Relaxed structures: PdO2F5

A uniaxial stress strained PdO2F5 along [001]. Positive strain is tensile. Indices refer to the conventional cell of the ordered crystal (P1). The atoms and the rest of the lattice relaxed, so that the only stress is the imposed one.

PdO2F5 (P1), unstable to distortion according to a learned potential, relaxed in rev-vdW-DF2 (VASP):
8
Lattice="1.3137 0.318 3.8106 -0.5235 4.4253 1.9149 -4.8938 0.3188 3.8097" pbc="T T T"
F 0.587 0.184 1.933
F -0.867 2.593 2.178
O -2.435 2.451 3.65
Pd 1.277 0.369 3.823
F -0.528 0.569 4.468
O -1.937 2.331 4.711
F -3.66 4.546 5.129
F -3.293 2.553 7.369

PdO2F5 (P1), -2.4% uniaxial strain along [001], relaxed in r2SCAN+D3(BJ) (VASP):
8
Lattice="1.2578 0.3132 3.7692 -0.4494 4.41 1.872 -4.7761 0.2206 3.8069" pbc="T T T"
Pd -0.019 0.032 0.035
F 0.574 0.164 1.935
F -0.797 2.577 2.157
O -2.384 2.409 3.545
F -0.55 0.576 4.44
O -1.918 2.348 4.611
F -3.464 4.392 5.123
F -3.21 2.422 7.337

PdO2F5 (P1), -2.4% uniaxial strain along [001], relaxed in rev-vdW-DF2 (VASP):
8
Lattice="1.2852 0.3167 3.8266 -0.4858 4.4985 1.9061 -4.7694 0.2876 3.8225" pbc="T T T"
F 0.579 0.192 1.936
F -0.825 2.663 2.163
O -2.365 2.5 3.669
Pd 1.25 0.366 3.837
F -0.553 0.566 4.487
O -1.857 2.33 4.718
F -3.502 4.577 5.135
F -3.21 2.523 7.397

PdO2F5 (P1), -1.2% uniaxial strain along [001], relaxed in r2SCAN+D3(BJ) (VASP):
8
Lattice="1.2735 0.3134 3.7593 -0.4653 4.3832 1.8726 -4.834 0.2312 3.7962" pbc="T T T"
Pd -0.019 0.033 0.033
F 0.579 0.162 1.929
F -0.816 2.552 2.161
O -2.414 2.393 3.541
F -0.536 0.579 4.423
O -1.955 2.344 4.611
F -3.536 4.378 5.11
F -3.244 2.431 7.312

PdO2F5 (P1), -1.2% uniaxial strain along [001], relaxed in rev-vdW-DF2 (VASP):
8
Lattice="1.2985 0.3161 3.8191 -0.5048 4.4614 1.9094 -4.83 0.302 3.8172" pbc="T T T"
F 0.582 0.186 1.936
F -0.845 2.628 2.168
O -2.399 2.473 3.658
Pd 1.262 0.367 3.831
F -0.542 0.565 4.479
O -1.895 2.329 4.713
F -3.58 4.561 5.133
F -3.252 2.536 7.386

PdO2F5 (P1), +1.2% uniaxial strain along [001], relaxed in r2SCAN+D3(BJ) (VASP):
8
Lattice="1.3098 0.3171 3.7384 -0.4947 4.3401 1.8751 -4.9446 0.2574 3.7653" pbc="T T T"
Pd -0.019 0.036 0.028
F -0.851 2.514 2.17
O -2.468 2.369 3.529
F 0.099 4.499 3.791
F -0.499 0.591 4.395
O -2.025 2.341 4.606
F -3.675 4.365 5.072
F -3.303 2.459 7.25

PdO2F5 (P1), +1.2% uniaxial strain along [001], relaxed in rev-vdW-DF2 (VASP):
8
Lattice="1.3273 0.3206 3.8035 -0.5421 4.3994 1.9209 -4.949 0.3385 3.8027" pbc="T T T"
F 0.594 0.18 1.93
F -0.886 2.569 2.186
O -2.465 2.435 3.645
Pd 1.29 0.373 3.816
F -0.515 0.573 4.461
O -1.975 2.338 4.712
F -3.733 4.545 5.125
F -3.33 2.576 7.355

PdO2F5 (P1), +2.4% uniaxial strain along [001], relaxed in r2SCAN+D3(BJ) (VASP):
8
Lattice="1.331 0.3199 3.728 -0.5078 4.3242 1.8756 -4.9968 0.2722 3.7444" pbc="T T T"
F -0.867 2.502 2.173
O -2.491 2.361 3.523
Pd 1.311 0.359 3.753
F 0.097 4.486 3.783
F -0.478 0.598 4.383
O -2.055 2.336 4.603
F -3.743 4.366 5.044
F -3.329 2.476 7.214

PdO2F5 (P1), +2.4% uniaxial strain along [001], relaxed in rev-vdW-DF2 (VASP):
8
Lattice="1.3455 0.3223 3.7949 -0.5596 4.374 1.9242 -5.0047 0.358 3.788" pbc="T T T"
F 0.602 0.177 1.924
F -0.905 2.546 2.191
O -2.494 2.425 3.641
Pd 1.308 0.376 3.806
F -0.496 0.578 4.45
O -2.009 2.339 4.711
F -3.807 4.542 5.107
F -3.363 2.596 7.327

PdO2F5 (P1), +2.4% uniaxial strain along [001], other dimensions held, relaxed in r2SCAN+D3(BJ) (VASP):
8
Lattice="1.3216 0.3169 3.7487 -0.4925 4.3578 1.8761 -5.0099 0.2423 3.7847" pbc="T T T"
Pd -0.018 0.036 0.035
F 0.614 0.164 1.923
F -0.862 2.535 2.183
O -2.502 2.358 3.524
F -0.485 0.603 4.408
O -2.07 2.351 4.607
F -3.737 4.354 5.1
F -3.341 2.439 7.28

PdO2F5 (P1), +2.4% uniaxial strain along [001], other dimensions held, relaxed in rev-vdW-DF2 (VASP) (doubtful: this method may have relaxed the cell to another structure than the given one):
8
Lattice="1.3449 0.3176 3.8105 -0.5356 4.4285 1.914 -5.0085 0.3183 3.809" pbc="T T T"
Pd -0.01 0.007 0.031
F 0.672 0.167 1.933
F -0.867 2.563 2.216
O -2.53 2.429 3.592
F -0.467 0.56 4.452
O -2.151 2.528 4.703
F -3.746 4.519 5.157
F -3.353 2.513 7.362
